Relaxed structures: BaFe4Sb12

One point defect at a time was put into BaFe4Sb12: Sb-on-Fe antisite; Sb vacancy. The perfect cell has 34 atoms. Its lattice was held, and the atoms relaxed.

BaFe4Sb12 (Im-3), spin-polarized, relaxed in r2SCAN:
{"group": "Im-3", "cell": {"a": 9.214}, "sites": [["Ba", "2a", 0, 0, 0], ["Fe", "8c", 0.25, 0.25, 0.25], ["Sb", "24g", 0, 0.1619, 0.3389]]}

BaFe4Sb12 (Im-3), spin-polarized, relaxed in r2SCAN+rVV10:
{"group": "Im-3", "cell": {"a": 9.175}, "sites": [["Ba", "2a", 0, 0, 0], ["Fe", "8c", 0.25, 0.25, 0.25], ["Sb", "24g", 0, 0.162, 0.3388]]}

A neutral Sb-on-Fe antisite in BaFe4Sb12 (Im-3), 34-atom cell, spin-polarized, relaxed in r2SCAN:
{"group": "R-3", "cell": {"a": 13.031, "c": 15.959}, "sites": [["Ba", "6c", 0, 0, 0.2522], ["Fe", "3a", 0, 0, 0], ["Fe", "9d", 0, 0.5, 0.5], ["Fe", "9e", 0, 0.5, 0], ["Sb", "3b", 0, 0, 0.5], ["Sb", "18f", 0.0036, 0.834, 0.0835], ["Sb", "18f", 0.0107, 0.8135, 0.5917], ["Sb", "18f", 0.0498, 0.4445, 0.3595], ["Sb", "18f", 0.0563, 0.2748, 0.1928]]}

A neutral Sb-on-Fe antisite in BaFe4Sb12 (Im-3), 34-atom cell, spin-polarized, relaxed in PBEsol:
{"group": "R-3", "cell": {"a": 12.878, "c": 15.772}, "sites": [["Ba", "6c", 0, 0, 0.2528], ["Fe", "3a", 0, 0, 0], ["Fe", "9d", 0, 0.5, 0.5], ["Fe", "9e", 0, 0.5, 0], ["Sb", "3b", 0, 0, 0.5], ["Sb", "18f", 0.0024, 0.8339, 0.0835], ["Sb", "18f", 0.0106, 0.8135, 0.5913], ["Sb", "18f", 0.0504, 0.4439, 0.3601], ["Sb", "18f", 0.0554, 0.2738, 0.1943]]}

A neutral Sb-on-Fe antisite in BaFe4Sb12 (Im-3), 34-atom cell, spin-polarized, relaxed in r2SCAN+rVV10:
{"group": "R-3", "cell": {"a": 12.976, "c": 15.892}, "sites": [["Ba", "6c", 0, 0, 0.2523], ["Fe", "3a", 0, 0, 0], ["Fe", "9d", 0, 0.5, 0.5], ["Fe", "9e", 0, 0.5, 0], ["Sb", "3b", 0, 0, 0.5], ["Sb", "18f", 0.0036, 0.834, 0.0835], ["Sb", "18f", 0.0107, 0.8137, 0.5916], ["Sb", "18f", 0.0499, 0.4445, 0.3594], ["Sb", "18f", 0.0563, 0.2748, 0.193]]}

A neutral Sb vacancy in BaFe4Sb12 (Im-3), 34-atom cell, spin-polarized, relaxed in r2SCAN (doubtful):
33
Lattice="0 0 9.214 0 9.214 0 -9.214 0 0" pbc="T T T"
Ba -0.095 0.049 0
Sb -6.053 1.444 0
Sb -3.149 7.59 0
Sb -6.078 7.74 0
Sb -9.203 3.164 1.491
Sb -6.12 4.612 1.477
Sb -3.163 4.603 1.464
Sb -0.022 6.102 1.483
Fe -6.912 2.296 2.286
Fe -6.915 6.911 2.303
Fe -2.327 6.907 2.287
Fe -2.277 2.32 2.391
Sb -7.717 0 3.12
Sb -4.622 1.439 3.053
Sb -4.61 7.719 3.121
Sb -1.472 9.172 3.128
Sb -7.682 3.148 4.607
Sb -1.351 3.232 4.607
Ba -4.569 4.57 4.607
Sb -7.739 6.113 4.607
Sb -1.483 6.145 4.607
Sb -7.717 0 6.094
Sb -4.61 7.719 6.093
Sb -1.472 9.172 6.086
Sb -4.622 1.439 6.161
Fe -2.277 2.32 6.823
Fe -6.912 2.296 6.928
Fe -6.915 6.911 6.911
Fe -2.327 6.907 6.927
Sb -9.203 3.164 7.723
Sb -6.12 4.612 7.737
Sb -3.163 4.603 7.75
Sb -0.022 6.102 7.731

A neutral Sb vacancy in BaFe4Sb12 (Im-3), 34-atom cell, spin-polarized, relaxed in PBEsol:
33
Lattice="0 0 9.106 0 9.106 0 -9.106 0 0" pbc="T T T"
Sb -6.216 1.481 0
Sb -3.112 7.328 0
Sb -6.055 7.639 0
Ba -0.115 9.073 0
Sb -9.092 3.086 1.513
Sb -3.076 4.501 1.526
Sb -6.045 4.582 1.478
Sb -9.096 6.039 1.494
Fe -6.797 2.286 2.245
Fe -6.829 6.845 2.279
Fe -2.285 6.843 2.254
Fe -2.221 2.309 2.372
Sb -4.512 1.476 2.996
Sb -7.595 0.013 3.07
Sb -1.479 0.014 3.081
Sb -4.559 7.639 3.069
Sb -7.595 3.058 4.553
Sb -1.427 3.099 4.553
Ba -4.578 4.564 4.553
Sb -7.635 6.065 4.553
Sb -1.486 6.074 4.553
Sb -7.595 0.013 6.036
Sb -1.479 0.014 6.025
Sb -4.559 7.639 6.037
Sb -4.512 1.476 6.11
Fe -2.221 2.309 6.734
Fe -6.829 6.845 6.827
Fe -6.797 2.286 6.861
Fe -2.285 6.843 6.852
Sb -9.092 3.086 7.593
Sb -3.076 4.501 7.58
Sb -6.045 4.582 7.628
Sb -9.096 6.039 7.612

A neutral Sb vacancy in BaFe4Sb12 (Im-3), 34-atom cell, spin-polarized, relaxed in r2SCAN+rVV10 (doubtful):
33
Lattice="0 0 9.1751 0 9.1751 0 -9.1751 0 0" pbc="T T T"
Ba -0.09 0.05 0
Sb -6.022 1.442 0
Sb -3.143 7.553 0
Sb -6.069 7.704 0
Sb -9.159 3.154 1.486
Sb -6.097 4.598 1.474
Sb -3.149 4.583 1.46
Sb -0.016 6.087 1.48
Fe -6.88 2.288 2.277
Fe -6.887 6.882 2.294
Fe -2.317 6.881 2.277
Fe -2.269 2.306 2.366
Sb -4.603 1.43 3.038
Sb -4.597 7.68 3.105
Sb -1.468 9.132 3.115
Sb -7.681 9.172 3.102
Sb -7.647 3.128 4.588
Sb -1.349 3.209 4.588
Ba -4.555 4.553 4.588
Sb -7.696 6.09 4.588
Sb -1.474 6.115 4.588
Sb -4.603 1.43 6.137
Sb -4.597 7.68 6.07
Sb -1.468 9.132 6.06
Sb -7.681 9.172 6.073
Fe -2.269 2.306 6.809
Fe -6.88 2.288 6.899
Fe -6.887 6.882 6.881
Fe -2.317 6.881 6.898
Sb -9.159 3.154 7.689
Sb -6.097 4.598 7.701
Sb -3.149 4.583 7.715
Sb -0.016 6.087 7.695
